Tetragonal TiVCuAl from first principles

This crystal was modelled from TiTaCuAl (P4mm; itself made from TiAl by substitution) by replacing Ta by V.

PBEsol: plane-wave DFT, gave the structure
SevenNet-l3i5: machine-learned potential, relaxed for itself

Computing times, on virtual CPUs of a shared Intel Xeon (Granite Rapids) server
Method | k-points | One run
PBEsol | 13×13×5 | 27 s on 1 CPU
r2SCAN | 13×13×5 | 28 s on 1 CPU
SevenNet-l3i5 | n/a | under 1 s on 1 CPU
One run is the wall time to compute the 4-atom cell from scratch, at fixed geometry with those k-points, plus any analysis of its bands, orbitals and charges, which differs between methods.

The plasma energy is the unscreened one, from the bands' slopes on the Fermi surface, which was sampled on a fine grid of its own, and not on the k-mesh. It is not the plasmon's energy, which is shifted by transitions between bands. Among metals that have been measured, Drude fits to optical data mostly come within 10% of such values for simple and noble metals. They are up to about 40% lower for transition metals and their compounds, and lower still for strongly correlated ones. The mean over directions is a root mean square, and can be far from the value in any one direction: here the values in the basal plane and along c differ by a factor of up to 1.6. The resistivity is only the part that phonons cause in a perfect, ordered crystal, by the Boltzmann equation with harmonic phonons and no thermal expansion. In tests, half of 39 compounds measured 1.2 to 2 times PBEsol's, in part from their defects. A third measured more, carbides often several times as much, and a few somewhat less. The mean over directions is the inverse of the mean conductivity, and is near a polycrystal's value.

The crystal is tetragonal (P4mm). Its primitive cell in extended XYZ format, in Å:
4
Lattice="2.6504 0 0 0 2.6504 0 0 0 7.8564" pbc="T T T"
Al 0 0 4.018
Ti 1.325 1.325 1.861
Cu 0 0 7.786
V 1.325 1.325 5.976

Property | Method and value
Formation energy (eV/atom) | PBEsol gives −0.139, SevenNet-l3i5 gives −0.123
Volume per atom (Å³) | PBEsol gives 13.80, SevenNet-l3i5 gives 14.36
Resistivity from phonons at 300 K (mean over directions), in μΩ cm | PBEsol gives 36.6
Drude plasma energy (mean over directions), in eV | PBEsol gives 3.95

It has no band gap in PBEsol, and the states at the Fermi level are mainly Ti d and V d.

At 0 K, PBEsol finds no imaginary vibration in a supercell of 128 atoms.